Relaxed structures: WSeS

Sheets with different numbers of (100) layers were taken from layered WSeS, stacked as in the bulk. Indices refer to the conventional cell of the ordered crystal (C2/m). On the hexagonal axes of the simpler crystal in which Se and S aren't told apart, (100) is of the type {0001}. Each sheet stands free in vacuum, and its atoms and in-plane lattice relaxed.

WSeS (C2/m), relaxed in r2SCAN+D3(BJ)-ATM:
{"group": "C2/m", "cell": {"a": 26.481, "b": 3.236, "c": 5.593, "beta": 101.03}, "sites": [["S", "4i", 0.0664, 0, 0.7392], ["S", "4i", 0.183, 0.5, 0.3452], ["Se", "4i", 0.0587, 0.5, 0.2333], ["Se", "4i", 0.1904, 0, 0.8517], ["W", "4i", 0.1246, 0, 0.4586], ["W", "4i", 0.1247, 0.5, 0.9593]]}

A sheet of WSeS (C2/m), 1 layer, relaxed in r2SCAN+D3(BJ)-ATM:
6
Lattice="5.5924 0 0 0 3.2358 0 0 0 16.457" pbc="T T F"
Se 4.72 1.618 6.511
S 1.924 0 6.713
W 3.788 0 8.223
W 0.992 1.618 8.228
S 4.72 1.618 9.738
Se 1.923 0 9.94

A sheet of WSeS (C2/m), 2 layers, relaxed in r2SCAN+D3(BJ)-ATM:
12
Lattice="5.5922 0 0 0 3.236 0 0 0 22.7175" pbc="T T F"
Se 4.715 1.618 6.402
S 1.922 0 6.602
W 3.785 0 8.114
W 0.99 1.618 8.116
S 4.719 1.618 9.628
Se 1.917 0 9.829
Se 3.932 0 12.889
S 1.13 1.618 13.089
W 2.064 0 14.604
W 4.86 1.618 14.601
S 3.927 0 16.116
Se 1.134 1.618 16.316

A sheet of WSeS (C2/m), 4 layers, relaxed in r2SCAN+D3(BJ):
24
Lattice="5.5859 0 0 0 3.2322 0 0 0 35.2851" pbc="T T F"
Se 4.706 1.616 6.283
S 1.917 0 6.483
W 3.777 0 7.996
W 0.985 1.616 7.998
S 4.711 1.616 9.512
Se 1.911 0 9.711
Se 3.926 0 12.705
S 1.126 1.616 12.905
W 2.061 0 14.42
W 4.85 1.616 14.417
S 3.922 0 15.937
Se 1.127 1.616 16.128
Se 2.179 0 19.157
S 4.97 1.616 19.349
W 4.042 0 20.868
W 1.245 1.616 20.865
S 2.18 0 22.38
Se 4.967 1.616 22.58
Se 1.395 1.616 25.574
S 4.182 0 25.773
W 2.321 0 27.287
W 5.115 1.616 27.289
S 1.39 1.616 28.802
Se 4.186 0 29.002

A sheet of WSeS (C2/m), 4 layers, relaxed in PBE+D3(BJ):
24
Lattice="5.5601 0 0 0 3.2177 0 0 0 35.2851" pbc="T T F"
Se 4.676 1.609 6.44
S 1.901 0 6.641
W 3.752 0 8.173
W 0.973 1.609 8.172
S 4.682 1.609 9.703
Se 1.893 0 9.904
Se 3.903 0 12.738
S 1.115 1.609 12.941
W 2.047 0 14.471
W 4.822 1.609 14.47
S 3.899 0 16.005
Se 1.116 1.609 16.197
Se 2.175 0 19.088
S 4.952 1.609 19.28
W 4.029 0 20.815
W 1.244 1.609 20.814
S 2.176 0 22.344
Se 4.948 1.609 22.547
Se 1.398 1.609 25.381
S 4.169 0 25.582
W 2.318 0 27.113
W 5.1 1.609 27.112
S 1.391 1.609 28.644
Se 4.175 0 28.845

A sheet of WSeS (C2/m), 4 layers, relaxed in r2SCAN+D3(BJ)-ATM:
24
Lattice="5.5942 0 0 0 3.237 0 0 0 35.2851" pbc="T T F"
Se 4.715 1.619 6.233
S 1.921 0 6.433
W 3.785 0 7.944
W 0.988 1.618 7.946
S 4.719 1.619 9.458
Se 1.916 0 9.658
Se 3.931 0 12.69
S 1.128 1.618 12.89
W 2.064 0 14.404
W 4.858 1.619 14.401
S 3.928 0 15.919
Se 1.129 1.618 16.111
Se 2.182 0 19.174
S 4.978 1.619 19.366
W 4.048 0 20.884
W 1.247 1.618 20.881
S 2.183 0 22.395
Se 4.974 1.619 22.595
Se 1.395 1.618 25.627
S 4.186 0 25.827
W 2.323 0 27.339
W 5.121 1.619 27.341
S 1.39 1.618 28.853
Se 4.19 0 29.053
